Relaxed structures: K2CoF2Br2

The amount of Cl in K2CoF2Br2 was varied, by putting it in place of one Br atom in cells of 28 and 14 atoms. In each cell the atoms and the lattice relaxed.

K2CoF2Br2 (C2/m), spin-polarized, relaxed in PBEsol (VASP):
{"group": "C2/m", "cell": {"a": 12.545, "b": 3.913, "c": 7.234, "beta": 120.64}, "sites": [["Br", "4i", 0.0458, 0.5, 0.2761], ["Co", "2a", 0, 0, 0], ["F", "4i", 0.1699, 0, 0.0741], ["K", "4i", 0.1865, 0, 0.7284]]}

Cl substituting for Br in K2CoF2Br2 (C2/m), 12.5% Cl, spin-polarized, relaxed in r2SCAN (VASP):
28
Lattice="0 7.9437 0 3.803 -3.9718 -6.2625 -8.756 3.9718 -6.2204" pbc="T T T"
Br -5.417 1.988 -10.714
Br -5.417 5.956 -10.714
Br -2.009 0 -8.016
K 0.888 -2 -7.948
K 0.888 2 -7.948
K -5.374 3.972 -7.927
Cl -2.046 3.972 -7.906
K -5.385 7.944 -7.908
F 1.936 0 -6.717
F -4.34 2 -6.694
F 1.952 3.972 -6.705
F -4.34 5.944 -6.694
Co -2.474 2.033 -6.279
Co -2.474 5.91 -6.279
Co -8.742 3.972 -6.216
F -0.616 2.007 -5.817
F -6.88 3.972 -5.763
F -0.616 5.937 -5.817
F -6.895 7.944 -5.766
K 0.412 0 -4.583
K 0.441 3.972 -4.561
Br -2.942 3.972 -4.472
K -5.837 5.97 -4.52
Br -2.959 7.944 -4.478
K -5.837 9.917 -4.52
Br 0.471 1.985 -1.767
Br 0.471 5.959 -1.767
Co -0.003 3.972 -0.004

Cl substituting for Br in K2CoF2Br2 (C2/m), 12.5% Cl, spin-polarized, relaxed in PBEsol (VASP):
28
Lattice="0 7.8535 0 3.7369 -3.9268 -6.1481 -8.8136 3.9268 -6.2343" pbc="T T T"
Br -5.54 1.964 -10.677
Br -5.54 5.889 -10.677
K 0.828 -1.974 -7.857
Br -2.075 0 -7.907
K 0.828 1.974 -7.857
K -5.433 3.927 -7.894
K -5.445 7.854 -7.877
Cl -2.119 3.927 -7.793
F -4.396 1.976 -6.665
F -4.396 5.877 -6.665
F 1.879 0 -6.629
F 1.889 3.927 -6.621
Co -2.534 2.005 -6.228
Co -8.803 3.927 -6.232
Co -2.534 5.849 -6.228
F -6.948 3.927 -5.75
F -0.683 1.981 -5.742
F -0.683 5.872 -5.742
F -6.959 7.854 -5.748
K 0.352 0 -4.511
Br -3.001 3.927 -4.481
K 0.373 3.927 -4.493
K -5.899 5.899 -4.511
Br -3.01 7.854 -4.498
K -5.899 9.808 -4.511
Br 0.469 1.963 -1.704
Br 0.469 5.89 -1.704
Co -0.001 3.927 -0.001
